Relaxed structures: In5Ga3TeSe7

One point defect at a time was put into In5Ga3TeSe7: Se-on-Ga antisite (site 3 of 3); Se vacancy (site 3 of 7); Ga-on-Se antisite (site 4 of 7). The perfect cell has 32 atoms. Its lattice was held, and the atoms relaxed.

In5Ga3TeSe7 (Pm), relaxed in rVV10:
{"group": "Pm", "cell": {"a": 7.037, "b": 4.044, "c": 16.717, "beta": 90.43}, "sites": [["Ga", "1a", 0.6629, 0, 0.672], ["Ga", "1a", 0.6652, 0, 0.8234], ["Ga", "1b", 0.8268, 0.5, 0.1674], ["In", "1a", 0.3319, 0, 0.3414], ["In", "1a", 0.3322, 0, 0.1734], ["In", "1b", 0.1718, 0.5, 0.6638], ["In", "1b", 0.1751, 0.5, 0.8309], ["In", "1b", 0.8321, 0.5, 0.328], ["Se", "1a", 0.3555, 0, 0.5916], ["Se", "1a", 0.3615, 0, 0.904], ["Se", "1a", 0.6719, 0, 0.1006], ["Se", "1a", 0.6749, 0, 0.4111], ["Se", "1b", 0.1571, 0.5, 0.4157], ["Se", "1b", 0.814, 0.5, 0.6027], ["Se", "1b", 0.8189, 0.5, 0.8928], ["Te", "1b", 0.1481, 0.5, 0.0813]]}

A neutral Se-on-Ga antisite (site 3 of 3) in In5Ga3TeSe7 (Pm), 32-atom cell, spin-polarized, relaxed in r2SCAN+D3(BJ):
32
Lattice="0 -7.9028 0 6.8772 -3.9514 0.0246 0.0592 3.9514 16.7998" pbc="T T T"
Te 5.909 -5.859 1.412
Te 5.875 -9.803 1.465
Se 2.321 -7.846 1.825
Se 2.288 -3.896 1.786
Ga 1.22 -5.871 2.858
Ga 1.224 -1.917 2.859
In 4.675 -7.81 2.995
In 4.646 -3.904 2.96
In 1.189 -5.857 5.489
In 1.187 -1.913 5.492
In 4.666 -7.821 5.744
In 4.659 -3.894 5.717
Se 2.299 -3.885 6.846
Se 2.292 0.068 6.843
Se 5.86 -5.849 6.985
Se 5.845 -1.915 6.961
Se 4.472 -7.801 9.98
Se 4.531 -3.946 10.036
Se 1.235 -5.719 10.11
Se 1.296 -1.912 10.117
Ga 2.272 0.177 11.02
In 5.672 -1.898 11.234
In 5.769 -5.903 11.338
Ga 2.417 -3.827 11.299
Se 1.932 -0.177 13.394
Ga 2.441 -3.956 13.764
In 5.661 -1.996 13.973
In 5.815 -6.189 14.085
Se 1.385 1.841 14.626
Se 4.539 -4.086 15.095
Se 4.344 -0.156 15.241
Se 1.048 -2.935 15.401

A neutral Se-on-Ga antisite (site 3 of 3) in In5Ga3TeSe7 (Pm), 32-atom cell, spin-polarized, relaxed in rVV10:
32
Lattice="0 -8.0879 0 7.0371 -4.0439 0.026 0.0643 4.0439 16.7166" pbc="T T T"
Te 6.056 -5.997 1.34
Te 6.018 -10.033 1.413
Se 2.393 -8.035 1.743
Se 2.352 -3.996 1.693
Ga 1.266 -6.014 2.808
Ga 1.27 -1.97 2.801
In 4.752 -4.003 2.907
In 4.788 -7.989 2.952
In 1.235 -6.003 5.49
In 1.231 -1.966 5.488
In 4.77 -3.995 5.715
In 4.78 -8.009 5.751
Se 2.361 -3.982 6.871
Se 2.353 0.06 6.868
Se 6.008 -5.99 7.002
Se 5.99 -1.969 6.974
Se 4.552 -7.984 9.891
Se 4.638 -4.035 9.927
Se 1.254 -5.864 9.995
Se 1.313 -1.958 10.006
Ga 2.301 0.177 10.971
Ga 2.465 -3.922 11.198
In 5.8 -1.939 11.154
In 5.895 -6.042 11.257
Se 1.931 -0.183 13.391
Ga 2.511 -4.038 13.708
In 5.789 -2.029 13.946
In 5.943 -6.331 14.057
Se 1.403 1.915 14.626
Se 4.647 -4.176 15.082
Se 4.455 -0.151 15.243
Se 1.102 -2.961 15.373

A neutral Se vacancy (site 3 of 7) in In5Ga3TeSe7 (Pm), 32-atom cell, relaxed in r2SCAN+D3(BJ):
31
Lattice="0 -7.9028 0 6.8772 -3.9514 0.0246 0.0592 3.9514 16.7998" pbc="T T T"
Te 5.844 -9.884 1.472
Te 5.844 -5.921 1.472
Se 2.243 -7.903 1.828
Se 2.252 -3.951 1.841
Ga 1.167 -5.928 2.9
Ga 1.167 -1.975 2.9
In 4.605 -7.903 2.992
In 4.611 -3.951 3.025
In 1.15 -5.925 5.54
In 1.15 -1.978 5.54
In 4.613 -7.903 5.747
In 4.616 -3.951 5.794
Se 2.249 -3.951 6.903
Se 2.261 0 6.893
Se 5.804 -5.943 7.023
Se 5.804 -1.96 7.023
Se 4.628 -3.951 10.062
Se 1.45 -5.946 10.185
Se 1.45 -1.957 10.185
In 5.711 -6.358 10.927
In 5.711 -1.545 10.927
Ga 2.533 -3.951 11.324
Ga 1.924 0 11.542
In 5.722 -5.975 13.73
In 5.722 -1.928 13.73
Ga 2.409 -3.951 13.793
Ga 2.332 0 13.977
Se 1.262 -2.028 14.922
Se 1.262 2.028 14.922
Se 4.554 -3.951 15.001
Se 4.467 0 15.116

A neutral Se vacancy (site 3 of 7) in In5Ga3TeSe7 (Pm), 32-atom cell, relaxed in rVV10:
31
Lattice="0 -8.0879 0 7.0371 -4.0439 0.026 0.0643 4.0439 16.7166" pbc="T T T"
Te 5.979 -10.115 1.407
Te 5.979 -6.061 1.407
Se 2.295 -8.088 1.74
Se 2.306 -4.044 1.758
Ga 1.198 -6.067 2.848
Ga 1.198 -2.021 2.848
In 4.701 -8.088 2.939
In 4.712 -4.044 2.976
In 1.184 -6.063 5.543
In 1.184 -2.025 5.543
In 4.707 -8.088 5.749
In 4.716 -4.044 5.801
Se 2.298 -4.044 6.936
Se 2.307 0 6.93
Se 5.936 -6.086 7.046
Se 5.936 -2.002 7.046
Se 4.725 -4.044 9.96
Se 1.503 -6.091 10.079
Se 1.503 -1.997 10.079
In 5.846 -6.504 10.788
In 5.846 -1.583 10.788
Ga 2.584 -4.044 11.251
Ga 1.985 0 11.485
In 5.863 -6.125 13.672
In 5.863 -1.962 13.672
Ga 2.469 -4.044 13.769
Ga 2.391 0 13.979
Se 1.29 -2.078 14.924
Se 1.29 2.078 14.924
Se 4.677 -4.044 14.973
Se 4.58 0 15.118

A neutral Ga-on-Se antisite (site 4 of 7) in In5Ga3TeSe7 (Pm), 32-atom cell, relaxed in r2SCAN+D3(BJ):
32
Lattice="0 -7.9028 0 6.8772 -3.9514 0.0246 0.0592 3.9514 16.7998" pbc="T T T"
Te 5.878 -9.824 1.45
Te 5.878 -5.981 1.45
Se 2.321 -7.903 1.667
Se 2.334 -3.951 1.697
Ga 1.263 -5.944 2.757
Ga 1.263 -1.959 2.757
In 4.668 -3.951 2.908
In 4.604 -7.903 3.113
In 1.374 -5.959 5.424
In 1.374 -1.944 5.424
In 4.703 -3.951 5.655
In 3.935 -7.903 5.888
Se 5.889 -6.003 6.803
Se 2.356 -3.951 6.837
Se 5.889 -1.9 6.803
Ga 0.752 0 7.805
Se 4.514 -7.903 9.935
Se 4.543 -3.951 9.952
Se 1.382 -5.935 10.191
Se 1.382 -1.968 10.191
In 5.768 -5.936 11.177
In 5.768 -1.966 11.177
Ga 2.466 -3.951 11.307
Ga 2.457 0 11.325
Ga 2.441 -3.951 13.791
Ga 2.441 0 13.8
In 5.781 -5.934 13.926
In 5.781 -1.969 13.926
Se 1.366 -1.977 14.896
Se 1.366 1.977 14.896
Se 4.525 -3.951 15.122
Se 4.519 0 15.139

A neutral Ga-on-Se antisite (site 4 of 7) in In5Ga3TeSe7 (Pm), 32-atom cell, relaxed in rVV10:
32
Lattice="0 -8.0879 0 7.0371 -4.0439 0.026 0.0643 4.0439 16.7166" pbc="T T T"
Te 5.959 -10.017 1.37
Te 5.959 -6.159 1.37
Se 2.402 -4.044 1.547
Se 2.438 -8.088 1.598
Ga 1.275 -6.087 2.566
Ga 1.275 -2 2.566
In 4.778 -4.044 2.828
In 4.738 -8.088 3.276
In 1.216 -5.985 5.283
In 1.216 -2.103 5.283
In 4.77 -4.044 5.636
In 3.956 -8.088 6.207
Se 6.003 -6.102 6.847
Se 2.345 -4.044 6.816
Se 6.003 -1.986 6.847
Ga 0.933 0 7.799
Se 4.655 -8.088 9.862
Se 4.668 -4.044 9.856
Se 1.449 -6.085 10.088
Se 1.449 -2.003 10.088
In 5.942 -6.063 11.099
In 5.942 -2.025 11.099
Ga 2.537 -4.044 11.236
Ga 2.541 0 11.276
Ga 2.518 -4.044 13.773
Ga 2.522 0 13.795
In 5.967 -6.07 13.901
In 5.967 -2.018 13.901
Se 1.432 -2.021 14.921
Se 1.432 2.021 14.921
Se 4.667 -4.044 15.107
Se 4.67 0 15.124
